Relaxed structures: HfSnS2Te2

Sheets with different numbers of (100) layers were taken from layered HfSnS2Te2, stacked as in the bulk. Indices refer to the conventional cell of the ordered crystal (P2/m). Each sheet stands free in vacuum, and its atoms and in-plane lattice relaxed.

HfSnS2Te2 (P2/m), relaxed in r2SCAN+D3(BJ) (VASP):
{"group": "P2/m", "cell": {"a": 6.576, "b": 3.771, "c": 6.69, "beta": 96.3}, "sites": [["Hf", "1f", 0, 0.5, 0.5], ["S", "2n", 0.207, 0.5, 0.2037], ["Sn", "1a", 0, 0, 0], ["Te", "2m", 0.2882, 0, 0.6959]]}

HfSnS2Te2 (P2/m), relaxed in rev-vdW-DF2 (Quantum ESPRESSO):
{"group": "P2/m", "cell": {"a": 6.444, "b": 3.796, "c": 6.74, "beta": 95.25}, "sites": [["Hf", "1f", 0, 0.5, 0.5], ["S", "2n", 0.2138, 0.5, 0.204], ["Sn", "1a", 0, 0, 0], ["Te", "2m", 0.2945, 0, 0.6888]]}

A sheet of HfSnS2Te2 (P2/m), 1 layer, relaxed in r2SCAN+D3(BJ) (VASP):
6
Lattice="3.7618 0 0 0 6.7216 0 0 0 16.7929" pbc="T T F"
Te 0 4.466 6.512
S 1.881 1.228 7.043
Sn 0 0 8.396
Hf 1.881 3.361 8.396
S 1.881 5.494 9.75
Te 0 2.256 10.281

A sheet of HfSnS2Te2 (P2/m), 1 layer, relaxed in rev-vdW-DF2 (Quantum ESPRESSO):
6
Lattice="3.7738 0 0 0 6.7276 0 0 0 16.7929" pbc="T T F"
Te 0 4.459 6.502
S 1.887 1.243 7.017
Sn 0 0 8.396
Hf 1.887 3.364 8.396
S 1.887 5.485 9.776
Te 0 2.269 10.291

A sheet of HfSnS2Te2 (P2/m), 2 layers, relaxed in r2SCAN+D3(BJ) (VASP):
12
Lattice="3.7615 0 0 0 6.7122 0 0 0 23.1712" pbc="T T F"
Te 0 4.377 6.44
S 1.881 1.181 6.941
Sn 0 6.653 8.271
Hf 1.881 3.287 8.353
S 1.881 5.444 9.648
Te 0 2.166 10.21
Te 0 5.032 12.961
S 1.881 1.753 13.523
Hf 1.881 3.91 14.818
Sn 0 0.544 14.9
S 1.881 6.016 16.23
Te 0 2.82 16.732

A sheet of HfSnS2Te2 (P2/m), 2 layers, relaxed in rev-vdW-DF2 (Quantum ESPRESSO):
12
Lattice="3.7755 0 0 0 6.7215 0 0 0 23.1712" pbc="T T F"
Te 0 4.358 6.477
S 1.888 1.246 6.929
Sn 0 6.679 8.254
Hf 1.888 3.302 8.436
S 1.888 5.473 9.686
Te 0 2.166 10.274
Te 0 5.041 12.897
S 1.888 1.734 13.485
Hf 1.888 3.905 14.736
Sn 0 0.528 14.917
S 1.888 5.961 16.242
Te 0 2.849 16.694
